Tetragonal SrY2F8 from first principles

The starting structure is a calculated one from the Alexandria database (agm002149228).

We optimised the atoms and lattice with plane-wave r2SCAN in VASP, keeping the symmetry. For comparison we relaxed it with the hybrid HSE06 (VASP) and PBEsol (VASP).

Computing times, on virtual CPUs of a shared Intel Xeon server
Method | k-points | One run
r2SCAN (VASP) | 5×5×5 | not given
r2SCAN (GPAW) | 5×5×5 | 3.5 min on 4 CPUs
PBEsol (VASP) | 5×5×5 | not given
MS2 (GPAW) | 5×5×5 | 3.8 min on 4 CPUs
mBEEF (VASP) | 5×5×5 | not given
DD-r2SCANH (VASP) | 3×3×3 | not given
HSE06 (VASP) | 3×3×3 | not given
One run is the wall time to compute the 11-atom cell from scratch, at fixed geometry with those k-points, plus any analysis of its bands, orbitals and charges, which differs between methods. One run of DD-r2SCANH (VASP) leaves out the run for its permittivity. Semilocal runs correct the energies, forces and stresses of HSE06 (VASP) for a coarse k-mesh, and a single run's time leaves them out.

The HSE06 k-mesh is coarse, which can put its gap about 0.1 eV off.

The crystal is tetragonal (P4/mmm). Its primitive cell in fractional coordinates:
a, b, c = 5.383, 5.383, 5.857 Å; α, β, γ = 90°, 90°, 90°
F 0.2445 0.2445 0.2845
F 0.7555 0.7555 0.7155
F 0.7555 0.2445 0.2845
F 0.2445 0.7555 0.7155
F 0.7555 0.7555 0.2845
F 0.2445 0.2445 0.7155
F 0.2445 0.7555 0.2845
F 0.7555 0.2445 0.7155
Sr 0 0 0
Y 0 0.5 0.5
Y 0.5 0 0.5

Sr has 8 F at 2.50 Å; Y has 8 F at 2.28 Å.

At 0 K, PBEsol finds no imaginary vibration at the zone centre.

Property | Method and value
Band gap (eV) | r2SCAN gives 7.51, HSE06 gives 8.91, PBEsol gives 6.83
Formation energy (eV/atom) | r2SCAN gives −4.370, HSE06 gives −4.237, PBEsol gives −4.062
Volume per atom (Å³) | r2SCAN gives 15.43, HSE06 gives 15.54, PBEsol gives 15.19
Bulk modulus (GPa) | r2SCAN gives 73, PBEsol gives 72
Harmonic-mean electron mass (m_e) | r2SCAN gives 0.787, HSE06 gives 0.660
Shear modulus (GPa) | r2SCAN gives 40, PBEsol gives 40

In r2SCAN the gap is direct; the valence edge is mainly F p. The hybrid DD-r2SCANH in the program VASP disagrees on the band gap, giving 12.08 eV.